Relaxed structures from a DFT study of interstitial P in GaN (P63mc)

They can include metastable forms and reference structures, such as a clean host or a free molecule. Learned potentials proposed many of the starting structures, and made any amorphous part.

A periodic cell (Ga70N70P, charge -1), relaxed in r2SCAN:
141
Lattice="9.5516 5.5146 -5.1844 3.1839 11.0292 5.1844 11.1435 -2.7573 5.1844" pbc="T T T"
N 7.837 4.423 -3.257
N 11.144 4.617 -3.233
Ga 6.273 3.573 -2.59
Ga 9.524 3.709 -2.606
Ga 7.581 6.201 -2.539
Ga 11.445 6.349 -2.418
N 10.187 7.684 -2.277
N 1.677 0.896 -0.775
N 12.743 3.647 -0.671
N 9.544 3.676 -0.655
N 15.903 3.669 -0.67
N 11.156 11.991 -0.65
N 6.342 3.657 -0.638
N 7.899 6.392 -0.639
N 14.376 6.431 -0.649
N 12.719 9.186 -0.64
N 11.309 6.308 -0.468
N 9.51 9.387 -0.484
Ga 9.613 7.384 -0.288
Ga 3.202 1.829 -0.021
Ga 6.37 1.826 -0.001
Ga 9.537 1.838 -0.039
Ga 12.745 1.83 -0.042
Ga 4.757 4.587 0.006
Ga 7.949 4.575 0.008
Ga 14.317 4.59 -0.022
Ga 17.504 4.583 -0.012
Ga 15.957 7.349 -0.003
Ga 6.348 7.353 -0.003
Ga 12.801 7.356 0.05
Ga 14.317 10.108 -0.015
Ga 7.891 10.172 0.042
Ga 11.164 10.161 0.04
Ga 12.742 12.899 -0.01
Ga 11.157 4.515 0.054
P 20.241 4.595 1.671
N 9.547 7.352 1.823
N 4.773 -0.924 1.926
N 3.31 1.834 1.917
N 6.417 1.841 1.944
N 9.535 1.84 1.902
N 12.745 1.849 1.898
N 15.872 1.81 1.94
N 14.236 4.601 1.926
N 17.283 4.561 1.933
N 6.35 7.347 1.945
N 15.939 7.347 1.946
N 14.324 10.113 1.939
N 17.481 10.145 1.922
N 9.513 12.798 1.927
N 12.736 12.886 1.942
N 15.908 12.867 1.92
N 4.758 4.59 1.955
N 7.945 4.585 1.952
N 11.1 4.558 1.988
N 12.754 7.367 1.985
N 19.097 7.439 1.976
N 7.905 10.1 1.98
N 11.158 10.121 1.977
Ga 11.143 0.959 2.484
Ga 7.979 6.447 2.525
Ga 11.113 6.439 2.516
Ga 9.535 9.166 2.512
Ga 4.858 0.911 2.58
Ga 7.985 0.906 2.585
Ga 14.292 0.901 2.579
Ga 15.77 3.647 2.594
Ga 3.147 3.662 2.586
Ga 6.354 3.678 2.586
Ga 9.517 3.653 2.608
Ga 12.69 3.671 2.595
Ga 4.766 6.427 2.581
Ga 14.338 6.429 2.576
Ga 17.547 6.393 2.569
Ga 6.334 9.175 2.594
Ga 12.739 9.199 2.595
Ga 15.918 9.188 2.567
Ga 19.07 9.257 2.578
Ga 7.932 11.92 2.59
Ga 11.14 11.959 2.575
Ga 14.32 11.953 2.568
Ga 17.502 11.968 2.556
Ga 15.918 14.69 2.565
Ga 20.752 6.731 2.757
N 9.481 -1.875 4.406
N 11.177 0.98 4.396
N 7.991 0.908 4.539
N 14.318 0.912 4.532
N 6.361 3.672 4.537
N 12.728 3.689 4.537
N 15.885 3.665 4.547
N 4.765 6.433 4.533
N 7.955 6.433 4.497
N 11.125 6.429 4.49
N 14.323 6.426 4.52
N 17.507 6.426 4.526
N 3.181 9.222 4.532
N 6.341 9.189 4.544
N 9.536 9.181 4.488
N 12.726 9.189 4.54
N 15.913 9.19 4.522
N 19.076 9.232 4.526
N 7.972 11.939 4.532
N 14.322 11.945 4.521
N 20.678 11.95 4.516
N 11.136 11.951 4.518
N 17.509 11.955 4.502
N 9.538 3.647 4.553
Ga 11.179 -0.934 4.789
Ga 12.718 7.334 5.13
Ga 15.912 7.34 5.14
Ga 9.543 7.351 5.137
Ga 11.115 10.109 5.13
Ga 17.5 10.135 5.146
Ga 9.601 1.784 5.21
Ga 12.728 1.849 5.158
Ga 7.955 4.597 5.156
Ga 11.123 4.598 5.157
Ga 14.312 4.603 5.184
Ga 6.365 7.347 5.152
Ga 7.952 10.097 5.15
Ga 14.319 10.107 5.153
Ga 20.682 10.116 5.164
Ga 4.76 10.152 5.18
Ga 19.094 12.869 5.166
Ga 22.268 12.88 5.167
N 12.78 1.945 7.1
N 11.135 4.623 7.116
N 14.343 4.635 7.13
N 12.725 7.336 7.078
N 15.911 7.338 7.085
N 9.544 7.36 7.094
N 11.111 10.119 7.078
N 14.321 10.107 7.108
N 17.518 10.116 7.088
Ga 9.541 9.186 7.75
Ga 12.687 9.173 7.67
Ga 15.95 9.17 7.668
Ga 12.752 3.75 7.762
Ga 11.13 6.451 7.75
Ga 14.322 6.463 7.76

A periodic cell (Ga70N70P, charge +1), relaxed in r2SCAN:
141
Lattice="9.5516 5.5146 -5.1844 3.1839 11.0292 5.1844 11.1435 -2.7573 5.1844" pbc="T T T"
N 7.904 4.539 -3.171
N 11.161 4.588 -3.217
N 9.38 7.275 -3.113
Ga 6.33 3.624 -2.553
Ga 9.552 3.679 -2.59
Ga 11.152 6.397 -2.552
Ga 7.792 6.345 -2.43
N 12.73 3.699 -0.652
N 9.551 9.173 -0.653
N 6.368 3.664 -0.605
N 9.552 3.694 -0.639
N 15.888 3.676 -0.63
N 11.14 6.443 -0.622
N 14.332 6.444 -0.627
N 12.736 9.186 -0.635
N 11.15 11.926 -0.632
N 18.932 3.569 -0.485
N 7.926 6.416 -0.538
Ga 12.776 1.864 -0.051
Ga 3.37 1.85 0.002
Ga 6.437 1.831 0.031
Ga 9.555 1.858 -0.036
Ga 4.793 4.608 0.022
Ga 7.956 4.572 0.046
Ga 11.141 4.598 0.006
Ga 14.31 4.606 0.003
Ga 9.541 7.35 0.019
Ga 12.737 7.36 0.016
Ga 15.927 7.364 0.013
Ga 7.961 10.091 0.005
Ga 11.141 10.092 0.008
Ga 14.327 10.105 0.015
Ga 12.749 12.844 0.008
Ga 17.419 4.618 0.061
Ga 6.344 7.363 0.053
P 20.394 3.766 0.521
N 3.161 1.829 1.944
N 9.498 1.89 1.909
N 12.801 1.896 1.887
N 1.577 4.576 1.941
N 19.099 7.341 1.92
N 9.572 12.842 1.946
N 4.788 -0.914 1.957
N 6.369 1.836 1.979
N 15.931 1.848 1.96
N 4.764 4.587 1.968
N 7.944 4.602 1.985
N 11.138 4.606 1.958
N 14.327 4.622 1.95
N 17.466 4.592 2.001
N 6.356 7.348 1.989
N 9.546 7.354 1.968
N 12.732 7.365 1.966
N 15.925 7.364 1.966
N 7.956 10.098 1.96
N 11.148 10.099 1.963
N 14.329 10.111 1.971
N 17.515 10.109 1.961
N 12.748 12.866 1.964
N 15.923 12.866 1.963
Ga 11.146 1.122 2.419
Ga 4.775 0.916 2.608
Ga 7.96 0.922 2.611
Ga 14.347 0.929 2.564
Ga 3.173 3.669 2.601
Ga 6.359 3.675 2.615
Ga 9.539 3.711 2.608
Ga 12.747 3.719 2.588
Ga 15.879 3.677 2.62
Ga 4.768 6.425 2.615
Ga 7.952 6.44 2.615
Ga 11.143 6.446 2.605
Ga 17.511 6.434 2.597
Ga 20.663 6.434 2.576
Ga 14.325 6.451 2.594
Ga 6.371 9.177 2.631
Ga 9.555 9.19 2.609
Ga 12.742 9.197 2.616
Ga 15.921 9.2 2.605
Ga 19.113 9.181 2.564
Ga 7.997 11.933 2.597
Ga 11.159 11.937 2.594
Ga 14.337 11.947 2.604
Ga 17.525 11.956 2.569
Ga 15.931 14.707 2.583
Ga 11.832 -0.524 4.316
N 5.228 11.885 4.259
N 11.238 1.248 4.355
N 14.342 0.933 4.532
N 12.774 3.766 4.535
N 17.525 6.419 4.54
N 14.328 6.458 4.542
N 19.114 9.148 4.508
N 3.17 9.153 4.536
N 8.089 11.937 4.546
N 11.182 11.936 4.545
N 20.645 11.878 4.542
N 17.531 11.963 4.509
N 7.978 0.916 4.561
N 6.369 3.678 4.562
N 9.549 3.699 4.553
N 15.917 3.682 4.568
N 4.784 6.418 4.561
N 7.961 6.447 4.565
N 11.155 6.455 4.557
N 6.346 9.202 4.574
N 9.567 9.196 4.561
N 12.762 9.207 4.588
N 15.931 9.204 4.578
N 14.348 11.951 4.577
Ga 15.932 7.335 5.141
Ga 17.565 10.132 5.112
Ga 9.572 1.851 5.163
Ga 12.817 1.973 5.19
Ga 7.956 4.609 5.193
Ga 11.149 4.617 5.178
Ga 14.349 4.638 5.2
Ga 6.36 7.368 5.195
Ga 9.558 7.362 5.191
Ga 12.743 7.367 5.21
Ga 7.96 10.105 5.187
Ga 11.156 10.111 5.21
Ga 14.345 10.123 5.222
Ga 20.684 10.054 5.182
Ga 4.713 10.2 5.184
Ga 22.227 12.7 5.238
Ga 19.104 12.867 5.191
N 17.617 10.151 7.039
N 11.154 4.591 7.128
N 14.322 4.583 7.145
N 15.925 7.282 7.078
N 9.567 7.362 7.139
N 12.742 7.371 7.176
N 11.167 10.111 7.176
N 14.384 10.146 7.306
Ga 16.114 9.103 7.561
Ga 12.732 3.668 7.79
Ga 11.14 6.423 7.781
Ga 14.327 6.418 7.782
Ga 9.553 9.193 7.789
Ga 12.732 9.189 7.847

A periodic cell (Ga70N70P, charge +3), relaxed in r2SCAN:
141
Lattice="9.5516 5.5146 -5.1844 3.1839 11.0292 5.1844 11.1435 -2.7573 5.1844" pbc="T T T"
P 10 5.974 -4.171
N 11.022 4.791 -3.318
N 7.887 4.561 -3.193
N 9.702 7.21 -3.096
Ga 6.315 3.641 -2.566
Ga 9.472 3.647 -2.56
Ga 7.877 6.379 -2.509
Ga 11.422 6.558 -2.27
N 12.715 3.698 -0.667
N 9.564 9.159 -0.654
N 6.36 3.666 -0.618
N 9.557 3.689 -0.638
N 15.892 3.672 -0.638
N 7.967 6.422 -0.6
N 14.345 6.437 -0.606
N 12.75 9.189 -0.604
N 11.132 11.919 -0.635
N 1.515 0.911 -0.355
N 11.196 6.437 -0.449
Ga 6.37 1.838 0.012
Ga 9.532 1.845 -0.019
Ga 12.759 1.852 -0.027
Ga 4.783 4.595 0.016
Ga 7.949 4.58 0.028
Ga 14.322 4.6 0.014
Ga 17.467 4.607 -0.01
Ga 6.364 7.339 0.011
Ga 9.541 7.354 0.05
Ga 15.94 7.361 0.022
Ga 7.979 10.106 -0.012
Ga 11.146 10.092 0.017
Ga 14.347 10.107 0.024
Ga 12.723 12.807 -0.003
Ga 3.228 1.866 0.066
Ga 11.14 4.564 0.06
Ga 12.812 7.386 0.117
N 9.524 1.87 1.923
N 12.777 1.876 1.918
N 17.532 4.586 1.945
N 7.981 10.108 1.94
N 4.764 -0.894 1.952
N 15.906 1.831 1.956
N 3.279 1.879 2.009
N 6.396 1.85 1.959
N 1.613 4.566 1.953
N 4.799 4.604 1.963
N 7.965 4.596 1.968
N 11.149 4.583 1.987
N 14.34 4.603 1.959
N 6.379 7.33 1.954
N 9.555 7.35 1.98
N 19.133 7.309 1.952
N 12.763 7.364 2.034
N 15.944 7.356 1.976
N 11.155 10.104 1.967
N 14.341 10.118 1.98
N 17.512 10.102 1.976
N 9.539 12.851 1.955
N 12.743 12.876 1.952
N 15.903 12.898 1.957
Ga 11.153 1.085 2.487
Ga 6.43 9.151 2.54
Ga 4.855 0.932 2.635
Ga 7.967 0.924 2.593
Ga 14.328 0.928 2.602
Ga 3.23 3.724 2.636
Ga 6.381 3.682 2.612
Ga 9.542 3.694 2.619
Ga 12.757 3.701 2.614
Ga 15.919 3.665 2.592
Ga 4.788 6.43 2.603
Ga 7.971 6.421 2.611
Ga 11.149 6.43 2.606
Ga 14.36 6.429 2.619
Ga 17.526 6.422 2.601
Ga 20.731 6.436 2.589
Ga 9.565 9.185 2.598
Ga 12.75 9.21 2.627
Ga 15.923 9.189 2.621
Ga 19.111 9.173 2.594
Ga 7.971 11.931 2.603
Ga 11.134 11.945 2.584
Ga 14.325 11.949 2.608
Ga 17.52 11.946 2.594
Ga 15.967 14.711 2.593
Ga 10.986 -0.817 4.338
N 9.413 -1.851 4.394
N 7.968 0.921 4.544
N 11.148 1.021 4.464
N 15.93 3.663 4.541
N 11.143 6.42 4.548
N 3.162 9.112 4.491
N 6.465 9.131 4.506
N 9.557 9.181 4.542
N 19.11 9.183 4.545
N 17.522 11.949 4.542
N 11.135 11.958 4.529
N 14.326 0.902 4.555
N 6.376 3.673 4.562
N 9.554 3.674 4.563
N 12.745 3.668 4.555
N 4.789 6.425 4.556
N 7.981 6.411 4.561
N 14.347 6.415 4.565
N 17.527 6.421 4.555
N 12.743 9.197 4.59
N 15.916 9.19 4.604
N 7.942 11.944 4.558
N 14.331 11.954 4.574
N 20.719 11.951 4.553
Ga 4.835 9.857 4.941
Ga 12.736 7.325 5.147
Ga 12.758 1.841 5.193
Ga 9.539 1.85 5.189
Ga 7.967 4.583 5.206
Ga 11.15 4.588 5.194
Ga 14.339 4.571 5.185
Ga 6.398 7.294 5.189
Ga 9.565 7.345 5.191
Ga 15.932 7.325 5.172
Ga 8 10.117 5.19
Ga 11.126 10.125 5.152
Ga 14.32 10.124 5.192
Ga 17.536 10.118 5.168
Ga 20.699 10.112 5.187
Ga 19.119 12.862 5.187
Ga 22.318 12.896 5.199
N 11.145 4.574 7.144
N 14.33 4.553 7.131
N 12.72 7.3 7.092
N 9.552 7.352 7.143
N 11.08 10.136 7.091
N 15.926 7.311 7.172
N 17.518 10.109 7.157
N 14.304 10.125 7.281
Ga 12.584 9.113 7.634
Ga 15.95 9.154 7.568
Ga 14.289 6.379 7.727
Ga 12.731 3.657 7.782
Ga 11.129 6.404 7.788
Ga 9.531 9.183 7.783

A periodic cell (Ga70N70P, charge +5), relaxed in r2SCAN:
141
Lattice="9.5516 5.5146 -5.1844 3.1839 11.0292 5.1844 11.1435 -2.7573 5.1844" pbc="T T T"
N 9.601 7.365 -3.396
N 7.976 4.61 -3.245
N 11.153 4.6 -3.225
Ga 6.378 3.687 -2.599
Ga 9.557 3.678 -2.59
Ga 7.949 6.412 -2.578
Ga 11.199 6.412 -2.576
N 6.368 3.703 -0.654
N 12.752 3.695 -0.659
N 11.149 6.445 -0.651
N 7.98 6.451 -0.657
N 9.56 9.189 -0.654
N 9.552 3.692 -0.645
N 15.956 3.667 -0.627
N 14.352 6.43 -0.641
N 12.744 9.193 -0.622
N 11.145 11.944 -0.632
N 1.384 1.038 -0.517
N 19.325 3.819 -0.375
Ga 6.308 1.88 -0.062
Ga 9.551 1.87 -0.051
Ga 12.786 1.872 -0.052
Ga 3.188 1.876 0.037
Ga 4.788 4.602 0.016
Ga 7.961 4.611 -0.005
Ga 11.15 4.599 -0.02
Ga 14.328 4.595 -0.004
Ga 6.374 7.36 0.009
Ga 9.559 7.362 0
Ga 12.746 7.361 0.006
Ga 15.918 7.362 -0.021
Ga 7.97 10.12 0.006
Ga 11.151 10.11 0.013
Ga 14.335 10.11 0.012
Ga 12.739 12.854 -0.005
Ga 17.39 4.586 0.197
N 15.933 1.839 1.949
N 6.274 1.908 1.899
N 12.808 1.878 1.927
N 1.592 4.591 1.942
N 7.96 4.603 1.948
N 11.149 4.583 1.928
N 14.349 4.588 1.939
N 15.961 7.347 1.916
N 9.545 7.362 1.939
N 17.527 10.114 1.942
N 12.735 12.88 1.948
N 15.937 12.876 1.945
N 4.813 -0.911 1.958
N 3.181 1.85 1.962
N 9.56 1.838 1.952
N 4.759 4.61 1.958
N 12.747 7.342 1.974
N 19.104 7.342 1.978
N 6.361 7.367 1.957
N 7.954 10.119 1.953
N 11.148 10.11 1.987
N 14.332 10.107 1.987
N 9.533 12.881 1.951
N 17.505 4.606 2.055
Ga 11.251 1.03 2.409
Ga 7.833 1.1 2.441
Ga 11.119 6.421 2.543
Ga 14.37 6.42 2.546
Ga 4.752 0.916 2.599
Ga 14.369 0.913 2.593
Ga 3.191 3.687 2.619
Ga 6.348 3.739 2.593
Ga 9.555 3.715 2.588
Ga 12.75 3.72 2.584
Ga 15.896 3.652 2.64
Ga 4.777 6.44 2.603
Ga 7.955 6.451 2.587
Ga 20.711 6.482 2.608
Ga 6.364 9.205 2.588
Ga 9.534 9.191 2.575
Ga 12.738 9.179 2.574
Ga 15.947 9.189 2.563
Ga 19.1 9.204 2.616
Ga 7.938 11.951 2.577
Ga 11.135 11.973 2.556
Ga 14.337 11.974 2.552
Ga 17.524 11.95 2.577
Ga 15.942 14.705 2.58
Ga 17.512 6.454 2.657
Ga 9.476 -0.428 3.425
N 8.068 0.818 4.451
N 14.326 0.915 4.539
N 9.56 3.624 4.536
N 12.718 3.643 4.535
N 6.39 3.666 4.54
N 7.961 6.437 4.538
N 11.088 6.372 4.49
N 14.387 6.381 4.495
N 3.184 9.194 4.531
N 6.342 9.229 4.545
N 9.527 9.191 4.545
N 15.935 9.18 4.534
N 17.531 11.942 4.536
N 7.901 11.952 4.534
N 11.122 11.994 4.538
N 14.341 11.996 4.531
N 20.726 11.985 4.53
N 11.084 0.623 4.611
N 15.929 3.663 4.566
N 4.786 6.43 4.556
N 17.513 6.449 4.581
N 19.109 9.204 4.559
N 12.732 9.158 4.666
Ga 12.735 7.123 5.01
Ga 11.061 10.176 5.047
Ga 14.406 10.175 5.034
Ga 12.799 1.847 5.206
Ga 7.969 4.604 5.181
Ga 11.129 4.558 5.194
Ga 14.344 4.558 5.193
Ga 9.545 7.346 5.178
Ga 6.37 7.364 5.177
Ga 15.922 7.354 5.204
Ga 4.748 10.078 5.218
Ga 7.937 10.12 5.191
Ga 17.519 10.109 5.191
Ga 20.705 10.12 5.182
Ga 19.113 12.849 5.191
Ga 22.316 12.839 5.189
P 11.197 -0.942 5.316
Ga 9.532 1.861 5.26
Ga 12.731 8.986 6.757
N 12.736 7.178 7.008
N 11.136 4.574 7.137
N 14.327 4.578 7.136
N 9.575 7.37 7.13
N 14.245 10.148 7.146
N 15.89 7.39 7.17
N 11.22 10.149 7.188
N 17.45 10.106 7.165
Ga 12.735 3.682 7.788
Ga 11.124 6.405 7.769
Ga 14.341 6.397 7.773
Ga 9.561 9.18 7.798
Ga 15.863 9.207 7.796

A periodic cell (Ga70N70P, atomic moments summing to 0.6 μB), relaxed in r2SCAN:
141
Lattice="9.5516 5.5146 -5.1844 3.1839 11.0292 5.1844 11.1435 -2.7573 5.1844" pbc="T T T"
P 9.188 7.156 -3.52
N 7.844 4.437 -3.252
N 11.146 4.622 -3.226
Ga 6.277 3.571 -2.588
Ga 9.529 3.701 -2.597
Ga 7.538 6.195 -2.503
Ga 11.471 6.35 -2.402
N 10.121 7.681 -2.312
N 1.667 0.904 -0.762
N 12.738 3.652 -0.665
N 15.898 3.664 -0.665
N 6.346 3.659 -0.637
N 9.545 3.68 -0.649
N 7.897 6.399 -0.626
N 14.367 6.431 -0.644
N 12.727 9.187 -0.632
N 11.16 11.985 -0.644
N 11.288 6.331 -0.481
N 9.533 9.367 -0.48
Ga 9.597 7.38 -0.237
Ga 3.201 1.834 -0.016
Ga 6.37 1.827 0.004
Ga 9.538 1.839 -0.032
Ga 12.746 1.83 -0.035
Ga 4.763 4.59 0.008
Ga 7.949 4.572 0.018
Ga 14.313 4.591 -0.018
Ga 17.489 4.578 -0.021
Ga 15.948 7.349 0
Ga 6.34 7.358 0.019
Ga 14.325 10.111 -0.005
Ga 12.745 12.897 0
Ga 11.154 4.525 0.053
Ga 12.799 7.363 0.059
Ga 7.903 10.157 0.053
Ga 11.182 10.162 0.059
N 9.548 7.352 1.84
N 4.772 -0.925 1.935
N 3.303 1.843 1.929
N 6.413 1.842 1.95
N 9.535 1.843 1.912
N 15.88 1.818 1.944
N 12.747 1.85 1.909
N 14.248 4.604 1.93
N 17.31 4.579 1.932
N 1.652 4.698 1.929
N 15.933 7.351 1.95
N 14.327 10.112 1.947
N 17.497 10.115 1.93
N 9.518 12.799 1.931
N 15.915 12.856 1.93
N 4.771 4.595 1.957
N 7.949 4.588 1.958
N 11.109 4.565 1.986
N 6.355 7.35 1.958
N 19.125 7.346 1.96
N 12.751 7.367 1.99
N 7.915 10.098 1.987
N 11.161 10.12 1.99
N 12.739 12.885 1.95
Ga 11.143 0.966 2.489
Ga 7.978 6.446 2.541
Ga 11.117 6.439 2.532
Ga 9.541 9.167 2.533
Ga 4.858 0.91 2.586
Ga 7.981 0.906 2.584
Ga 14.299 0.905 2.583
Ga 3.175 3.673 2.598
Ga 6.361 3.679 2.593
Ga 9.523 3.662 2.604
Ga 12.698 3.674 2.598
Ga 15.778 3.654 2.596
Ga 4.773 6.43 2.593
Ga 14.334 6.431 2.586
Ga 17.518 6.405 2.587
Ga 6.34 9.177 2.604
Ga 12.743 9.198 2.609
Ga 15.915 9.189 2.579
Ga 19.081 9.21 2.572
Ga 7.938 11.921 2.598
Ga 14.322 11.95 2.579
Ga 11.142 11.959 2.586
Ga 17.51 11.95 2.563
Ga 15.923 14.681 2.571
Ga 20.783 6.762 2.784
N 9.486 -1.875 4.427
N 11.167 0.993 4.422
N 7.984 0.905 4.542
N 14.319 0.915 4.538
N 6.363 3.671 4.543
N 12.732 3.69 4.541
N 15.891 3.668 4.548
N 4.769 6.434 4.543
N 7.956 6.433 4.508
N 11.127 6.429 4.501
N 14.326 6.428 4.528
N 17.51 6.427 4.536
N 3.183 9.221 4.542
N 9.539 9.18 4.502
N 15.914 9.189 4.533
N 19.083 9.207 4.52
N 7.969 11.941 4.541
N 14.323 11.946 4.533
N 17.509 11.948 4.509
N 20.674 11.938 4.52
N 11.137 11.951 4.528
N 9.539 3.66 4.553
N 6.346 9.19 4.553
N 12.73 9.189 4.554
Ga 11.171 -0.903 4.731
Ga 9.544 7.35 5.147
Ga 12.72 7.334 5.141
Ga 11.118 10.109 5.141
Ga 17.509 10.125 5.15
Ga 9.578 1.815 5.181
Ga 12.739 1.857 5.169
Ga 7.952 4.601 5.163
Ga 11.129 4.6 5.161
Ga 14.316 4.605 5.189
Ga 6.368 7.347 5.163
Ga 15.912 7.342 5.152
Ga 4.767 10.147 5.18
Ga 7.955 10.098 5.16
Ga 14.321 10.108 5.166
Ga 20.683 10.104 5.167
Ga 19.091 12.862 5.17
Ga 22.259 12.861 5.164
N 11.135 4.599 7.12
N 14.351 4.635 7.135
N 12.722 7.327 7.091
N 15.915 7.339 7.097
N 9.545 7.351 7.102
N 11.111 10.114 7.091
N 14.32 10.108 7.13
N 17.526 10.117 7.094
Ga 12.683 9.163 7.678
Ga 15.958 9.17 7.673
Ga 12.766 3.755 7.771
Ga 11.125 6.433 7.754
Ga 14.325 6.462 7.768
Ga 9.539 9.178 7.754

A periodic cell (Ga70N70P, charge +2, atomic moments summing to 0.7 μB), relaxed in r2SCAN:
141
Lattice="9.5516 5.5146 -5.1844 3.1839 11.0292 5.1844 11.1435 -2.7573 5.1844" pbc="T T T"
N 11.132 4.61 -3.254
N 7.912 4.557 -3.18
N 9.332 7.285 -3.143
Ga 6.325 3.628 -2.557
Ga 9.547 3.678 -2.583
Ga 11.161 6.401 -2.557
Ga 7.74 6.346 -2.411
N 12.706 3.7 -0.661
N 6.364 3.667 -0.612
N 9.544 3.692 -0.638
N 15.86 3.673 -0.632
N 11.124 6.446 -0.635
N 14.317 6.446 -0.627
N 9.55 9.173 -0.649
N 12.731 9.189 -0.631
N 11.151 11.936 -0.628
N 7.921 6.414 -0.536
N 18.917 3.617 -0.439
Ga 3.367 1.84 0.001
Ga 6.432 1.834 0.03
Ga 9.546 1.856 -0.029
Ga 12.764 1.867 -0.048
Ga 4.785 4.602 0.021
Ga 11.125 4.602 0.011
Ga 14.282 4.607 0
Ga 9.534 7.352 0.026
Ga 12.725 7.364 0.019
Ga 15.907 7.371 0.019
Ga 7.955 10.091 0.007
Ga 11.142 10.098 0.013
Ga 14.321 10.108 0.019
Ga 12.75 12.852 0.013
Ga 7.95 4.569 0.051
Ga 17.355 4.633 0.077
Ga 6.332 7.359 0.054
P 20.29 3.839 0.536
N 3.153 1.833 1.94
N 9.49 1.885 1.92
N 12.786 1.892 1.897
N 14.306 4.621 1.948
N 19.087 7.339 1.928
N 9.576 12.849 1.945
N 4.775 -0.91 1.953
N 6.359 1.837 1.978
N 15.924 1.847 1.961
N 1.569 4.57 1.951
N 4.757 4.584 1.967
N 7.939 4.595 1.986
N 11.127 4.607 1.96
N 17.433 4.596 2.011
N 6.357 7.332 1.988
N 9.542 7.351 1.971
N 12.723 7.366 1.969
N 15.911 7.365 1.973
N 7.962 10.098 1.959
N 11.147 10.102 1.966
N 14.323 10.113 1.977
N 17.507 10.109 1.966
N 12.745 12.872 1.968
N 15.912 12.871 1.965
Ga 11.133 1.123 2.432
Ga 4.769 0.918 2.61
Ga 7.946 0.925 2.617
Ga 14.339 0.926 2.566
Ga 3.171 3.67 2.607
Ga 6.352 3.676 2.619
Ga 9.531 3.711 2.614
Ga 12.732 3.717 2.593
Ga 15.848 3.674 2.626
Ga 4.765 6.421 2.616
Ga 7.953 6.43 2.618
Ga 11.137 6.445 2.611
Ga 14.311 6.449 2.597
Ga 17.496 6.439 2.606
Ga 20.654 6.463 2.596
Ga 6.389 9.155 2.615
Ga 9.558 9.187 2.611
Ga 12.738 9.197 2.619
Ga 15.914 9.2 2.606
Ga 19.105 9.185 2.568
Ga 8.008 11.933 2.595
Ga 11.158 11.938 2.598
Ga 14.331 11.947 2.608
Ga 17.515 11.958 2.572
Ga 15.916 14.714 2.573
Ga 11.845 -0.601 4.219
N 5.222 11.846 4.272
N 11.223 1.151 4.397
N 14.333 0.918 4.532
N 12.757 3.735 4.541
N 14.318 6.446 4.547
N 17.522 6.415 4.545
N 3.18 9.189 4.548
N 19.113 9.15 4.512
N 8.087 11.933 4.543
N 20.642 11.893 4.542
N 17.518 11.962 4.513
N 7.957 0.916 4.568
N 6.36 3.681 4.566
N 9.55 3.679 4.558
N 15.904 3.676 4.57
N 4.778 6.424 4.562
N 7.965 6.43 4.566
N 11.151 6.445 4.563
N 6.381 9.173 4.559
N 9.575 9.187 4.563
N 12.761 9.203 4.6
N 15.93 9.195 4.586
N 11.177 11.934 4.55
N 14.34 11.947 4.587
Ga 15.925 7.323 5.137
Ga 17.561 10.13 5.114
Ga 9.557 1.835 5.172
Ga 12.802 1.939 5.2
Ga 7.955 4.596 5.198
Ga 11.143 4.607 5.187
Ga 14.332 4.625 5.205
Ga 6.369 7.345 5.197
Ga 9.555 7.354 5.194
Ga 12.737 7.36 5.212
Ga 4.788 10.141 5.152
Ga 7.978 10.102 5.185
Ga 11.155 10.11 5.211
Ga 14.349 10.118 5.211
Ga 20.681 10.057 5.183
Ga 22.217 12.68 5.239
Ga 19.087 12.868 5.195
N 17.618 10.146 7.044
N 11.147 4.589 7.135
N 15.93 7.256 7.077
N 9.558 7.362 7.142
N 14.316 4.581 7.153
N 12.738 7.367 7.187
N 11.16 10.11 7.186
N 14.395 10.13 7.344
Ga 16.147 9.062 7.544
Ga 12.727 3.668 7.794
Ga 11.127 6.42 7.776
Ga 14.326 6.415 7.782
Ga 9.536 9.191 7.788
Ga 12.72 9.185 7.823
